Au2I4BrCl (Pm)

This crystal was derived from CuI2Br (P21/m) by replacing 50% of the Br by Cl in an ordered pattern, then replacing Cu by Au.

The geometry is from r2SCAN (VASP, 500 eV cutoff) under symmetry constraints. Single-point runs followed with the hybrid DSH (VASP).

Computing times, on virtual CPUs of a shared Intel Xeon server
Method | k-points | One run
r2SCAN (VASP) | 6×2×5 | not given
r2SCAN (GPAW) | 6×2×5 | 2.7 min on 8 CPUs
r2SCAN+D4 (VASP) | 6×2×5 | not given
DSH (VASP) | 3×1×3 | not given
One run is the wall time to compute the 8-atom cell from scratch, at fixed geometry with those k-points, plus any analysis of its bands, orbitals and charges, which differs between methods. One run of DSH (VASP) leaves out the run for its permittivity.

A machine-learned potential finds that this structure, once disturbed, distorts and gains at least 32 meV per atom. The DSH k-mesh misses a band edge, which was reached by a step of 0.24 eV along the r2SCAN bands. Spin-orbit coupling is left out of the properties listed below, though the crystal holds I. The formation energy's elemental references include the Br2 molecule and the I2 molecule. DSH is the doubly screened hybrid on PBE, with full exact exchange at short range, a share 1/ε∞ at long range, and a range that follows from the valence electrons' density. By the cell's electronic permittivity in PBEsol, 1/ε∞ is 12.1%.

Property | r2SCAN | DSH
Band gap (eV) | 0.94 | 1.89
Formation energy (eV/atom) | −0.186 | n/a
Volume per atom (Å³) | 36.56 | n/a
Harmonic-mean electron mass (m_e) | 1.589 | n/a

In r2SCAN the gap is indirect; the valence edge is mainly I p and Au d; the conduction edge is mainly I p. Local-orbital PBEsol+D3 in the program SIESTA disagrees on the volume per atom, giving 31.10 Å³. BEEF-vdW in the program VASP disagrees on the volume per atom, giving 40.82 Å³. The hybrid HSE06 in the program VASP has no result, as it relaxes the crystal to another structure. The machine-learned potential PET-OMAD-S+D3(BJ) has no result, as it relaxes the crystal to another structure.

The crystal is monoclinic (Pm). Its primitive cell in JSON:
{"lattice_angstrom": [[4.3501, 0.0, 0.1959], [0.0, 12.4329, 0.0], [-1.7079, 0.0, 5.3302]], "species": ["Au", "Au", "Cl", "Br", "I", "I", "I", "I"], "fractional": [[0.0382, 0.75, 0.0693], [0.2189, 0.25, 0.9086], [0.4589, 0.75, 0.4435], [0.496, 0.25, 0.5698], [0.106, 0.0796, 0.1765], [0.788, 0.9257, 0.8279], [0.788, 0.5743, 0.8279], [0.106, 0.4204, 0.1765]]}